Trigonal SrSnS2 from first principles

This crystal was modelled from PbSnS2 (Amm2; itself made from PbS by substitution) by replacing Pb by Sr, then relaxing it anew from a structure of space group R-3m.

Structure relaxed by PBEsol in the program Quantum ESPRESSO. Also run on that structure: the hybrid HSE06 (our DFT code). Relaxed separately: the machine-learned potential PET-OMAD-S and r2SCAN (GPAW).

Computing times, on virtual CPUs of a shared AMD EPYC server
Method | k-points | One run
PBEsol (Quantum ESPRESSO) | 7×7×7 | 2 min on 1 CPU
r2SCAN (GPAW) | 7×7×7 | not given
mBEEF (VASP) | 7×7×7 | not given
HSE06 (our DFT code) | 4×4×4 | not given
RPA@r2SCAN (VASP) | n/a | not given
PET-OMAD-S | n/a | under 1 s on 1 CPU
One run is the wall time to compute the 4-atom cell from scratch, at fixed geometry with those k-points, plus any analysis of its bands, orbitals and charges, which differs between methods. Semilocal runs correct the energies, forces and stresses of HSE06 (our DFT code) for a coarse k-mesh, and a single run's time leaves them out. The RPA's time for a cell covers about twenty starts of its program, on the primitive cell and several k-meshes, which count as one run.

The formation energy's elemental references include the S8 molecule. The HSE06 k-mesh is coarse, which can put its gap about 0.1 eV off.

Property | Method and value
Band gap (eV) | PBEsol gives 1.18, HSE06 gives 1.85, r2SCAN gives 1.58
Formation energy (eV/atom) | PBEsol gives −1.296, PET-OMAD-S gives −1.294, r2SCAN gives −1.400
Volume per atom (Å³) | PBEsol gives 25.57, PET-OMAD-S gives 25.53, r2SCAN gives 26.49
Bulk modulus (GPa) | PET-OMAD-S gives 55
Harmonic-mean electron mass (m_e) | HSE06 gives 0.280, r2SCAN gives 0.292
Harmonic-mean hole mass (m_e) | HSE06 gives 0.34, r2SCAN gives 0.38
Shear modulus (GPa) | PET-OMAD-S gives 30

In PBEsol the gap is direct; the valence edge is mainly S p and Sn s; the conduction edge is mainly Sn p and S s.

At 0 K, PBEsol finds no imaginary vibration at the zone centre. In PBEsol another structure, of space group Pmc21, lies 54 meV/atom lower. The RPA's numerical error is about 5 meV per atom in a crystal with a clear gap and 15 in one without, or at times three times that, so it doesn't resolve smaller differences. In RPA@r2SCAN (VASP), at the PBEsol geometry and so with some strain energy, this crystal's formation energy from the elements is −1.463 eV/atom, and another structure, of space group Amm2, lies 57 meV/atom lower.

data_SrSnS2
_symmetry_space_group_name_H-M 'R-3m'
_symmetry_Int_Tables_number 166
_cell_length_a 4.159
_cell_length_b 4.159
_cell_length_c 20.479
_cell_angle_alpha 90
_cell_angle_beta 90
_cell_angle_gamma 120
loop_
_atom_site_label
_atom_site_fract_x
_atom_site_fract_y
_atom_site_fract_z
S1 0 0 0.249
Sn1 0 0 0.5
Sr1 0 0 0

Sr has 6 S at 2.96 Å; Sn has 6 S at 2.93 Å.